Mg2Sc2Ag3Zn (P-4m2)

The starting structure is a calculated one from the Open Quantum Materials Database.

Method
r2SCAN: meta-GGA DFT (our DFT code), gave the structure
PBEsol: plane-wave DFT (our DFT code), relaxed for itself
PET-MAD-S 1.6: machine-learned potential, relaxed for itself
HSEsol: hybrid DFT (our DFT code), relaxed for itself

Computing times, on virtual CPUs of a shared AMD EPYC server
Method | k-points | One run
r2SCAN (our DFT code) | 9×9×6 | 1.8 min on 1 CPU
r2SCAN (VASP) | 9×9×6 | not given
PBEsol (our DFT code) | 9×9×6 | 75 s on 1 CPU
MN15-L (VASP) | 9×9×6 | not given
r2SCAN+D3(BJ) (our DFT code) | 9×9×6 | 98 s on 1 CPU
HSEsol (our DFT code) | 9×9×6 | 59 s on 12 CPUs
HSE06 (our DFT code) | 9×9×6 | 59 s on 12 CPUs
PET-MAD-S 1.6 | n/a | under 1 s on 1 CPU
One run is the wall time to compute the 8-atom cell from scratch, at fixed geometry with those k-points, plus any analysis of its bands, orbitals and charges, which differs between methods.

HSEsol tends to make a metal's bands too wide and its moments too large, so a GGA is often nearer to measurement. HSEsol is HSE06's screened hybrid on PBEsol in place of PBE. The density of states is a broadened average over interpolated bands, and can be 20% or more from the value at the Fermi level itself. The k-mesh alone can make changes of about 3% in the density of states, so its trend here is hardly resolved.

Properties
Property | r2SCAN | PBEsol | PET-MAD-S 1.6 | HSEsol
Formation energy (eV/atom) | −0.285 | −0.305 | −0.275 | n/a
Bulk modulus (GPa) | n/a | 81 | 67 | n/a
Density of states within 0.4 eV of E_F (states/eV per atom) | 0.55 | 0.58 | n/a | 0.47
Shear modulus (GPa) | n/a | 33 | 27 | n/a

Local-orbital LDA in the program CP2K has no result, as its relaxation didn't settle in 14 steps.

Stability
At 0 K, PBEsol finds no imaginary vibration at the zone centre.

Structure
The crystal is tetragonal (P-4m2). Its primitive cell in POSCAR format:
Mg2Sc2Ag3Zn
1.0
4.7107 0 0
0 4.7107 0
0 0 6.692
Mg Sc Zn Ag
2 2 1 3
Direct
0 0.5 0.7487
0.5 0 0.2513
0 0.5 0.2544
0.5 0 0.7456
0 0 0.5
0 0 0
0.5 0.5 0
0.5 0.5 0.5